Tetragonal PtCuZn from first principles

PtCuZn was derived from PtAuZn (I4mm) by replacing Au by Cu.

How was it computed?
Structure relaxed by r2SCAN in our DFT code. Relaxed separately: the hybrid HSE06 (our DFT code).

Computing times, on virtual CPUs of a shared AMD EPYC server
Method | k-points | One run
r2SCAN (our DFT code) | 13×13×13 | 49 s on 1 CPU
r2SCAN-L (VASP) | 13×13×13 | not given
SCAN (VASP) | 13×13×13 | not given
HISS (our DFT code) | 11×11×11 | 42 s on 6 CPUs
HSE06 (our DFT code) | 11×11×11 | 36 s on 6 CPUs
One run is the wall time to compute the 3-atom cell from scratch, at fixed geometry with those k-points, plus any analysis of its bands, orbitals and charges, which differs between methods.

The plasma energy is the unscreened one, from the bands' slopes on the Fermi surface, which was sampled on a fine grid of its own, and not on the k-mesh. It is not the plasmon's energy, which is shifted by transitions between bands. Among metals that have been measured, Drude fits to optical data mostly come within 10% of such values for simple and noble metals. They are up to about 40% lower for transition metals and their compounds, and lower still for strongly correlated ones. The mean over directions is a root mean square. Spin-orbit coupling can matter with Pt: in tests on metals with 5d elements, it lowered the plasma energy by 5% typically and 17% at most. The product ρλ of resistivity and mean free path follows from the Fermi surface alone, which was sampled on a fine grid of its own, and not on the k-mesh. It assumes one mean free path λ for all electrons, and gives neither ρ nor λ by itself. The smaller it is, the less resistivity a thin film's or wire's surfaces add. As a guide to real films it is rough: among metals that have been measured, fits to resistivity against thickness match it for some, and are larger for most, at times tenfold. The mean over directions is a harmonic one. Spin-orbit coupling can matter with Pt: in tests on W and Pt, it raised ρλ by 10 to 25%. HSE06 tends to make a metal's bands too wide and its moments too large, so a GGA is often nearer to measurement.

Where are the atoms?
The crystal is tetragonal (I4mm). Its primitive cell in fractional coordinates:
a, b, c = 2.921, 2.921, 5.101 Å; α, β, γ = 106.64°, 73.36°, 90°
Zn 0.6597 0.3403 0.6805
Pt 0.9879 0.0121 0.0241
Cu 0.3121 0.6879 0.3757

What is known of its stability?
At 0 K, PBEsol in our DFT code finds an imaginary vibration in a supercell of 375 atoms, which may only come from too few k-points, though PBEsol in the program VASP finds no imaginary vibration at the zone centre.

What does the calculation predict?
Formation energy (eV/atom): r2SCAN gives −0.327, HSE06 gives −0.395
Volume per atom (Å³): r2SCAN gives 13.26, HSE06 gives 13.53
Drude plasma energy (mean over directions), in eV: r2SCAN gives 6.79
Resistivity times mean free path, ρλ (mean over directions), in 10⁻¹⁶ Ω m²: r2SCAN gives 10.9

It has no band gap in r2SCAN. It has none in HISS or HSE06 either.